Crystal record: Pt4Al3GaGe4 (P-43m)

This crystal was built from PtAlSn (F-43m) by replacing Sn by Ge, then replacing 25% of the Al by Ga in an ordered pattern.

We optimised the atoms and lattice with plane-wave r2SCAN, keeping the symmetry. For comparison we relaxed it with the hybrid HSE06, PBEsol and the machine-learned potential PET-MAD-S 1.6.

Computing times, on virtual CPUs of a shared AMD EPYC server
Method | k-points | One run
r2SCAN | 6×6×6 | 59 s on 1 CPU
PBEsol | 6×6×6 | 43 s on 1 CPU
r2SCAN+SOC | 6×6×6 | 65 s on 2 CPUs
HSE06 | 6×6×6 | 77 s on 8 CPUs
PET-MAD-S 1.6 | n/a | under 1 s on 1 CPU
One run is the wall time to compute the 12-atom cell from scratch, at fixed geometry with those k-points, plus any analysis of its bands, orbitals and charges, which differs between methods.

HSE06 tends to make a metal's bands too wide and its moments too large, so a GGA is often nearer to measurement. The density of states is a broadened average over interpolated bands, and can be 20% or more from the value at the Fermi level itself.

Method | Formation energy (eV/atom) | Volume per atom (Å³) | Bulk modulus (GPa) | Density of states within 0.4 eV of E_F (states/eV per atom)
r2SCAN | −0.638 | 17.43 | n/a | 0.29
HSE06 | −0.713 | 17.40 | 139 | 0.26
PBEsol | −0.625 | 17.36 | 136 | 0.31
PET-MAD-S 1.6 | −0.638 | 17.38 | 118 | n/a

It has no band gap in r2SCAN. It has none in HSE06 either. With 7×7×7 k-points in place of 6×6×6, r2SCAN gives a density of states within 0.4 eV of E_F of 0.32 states/eV per atom.

At 0 K, r2SCAN finds no imaginary vibration at the zone centre.

The crystal is cubic (P-43m). Its primitive cell in extended XYZ format, in Å:
12
Lattice="0 5.9361 0 0 0 5.9361 5.9361 0 0" pbc="T T T"
Ga 4.452 4.452 4.452
Al 1.484 4.452 1.484
Al 1.484 1.484 4.452
Al 4.452 1.484 1.484
Ge 1.484 1.484 1.484
Ge 4.452 1.484 4.452
Ge 4.452 4.452 1.484
Ge 1.484 4.452 4.452
Pt 0.018 0.018 0.018
Pt 2.95 0.018 2.95
Pt 2.95 2.95 0.018
Pt 0.018 2.95 2.95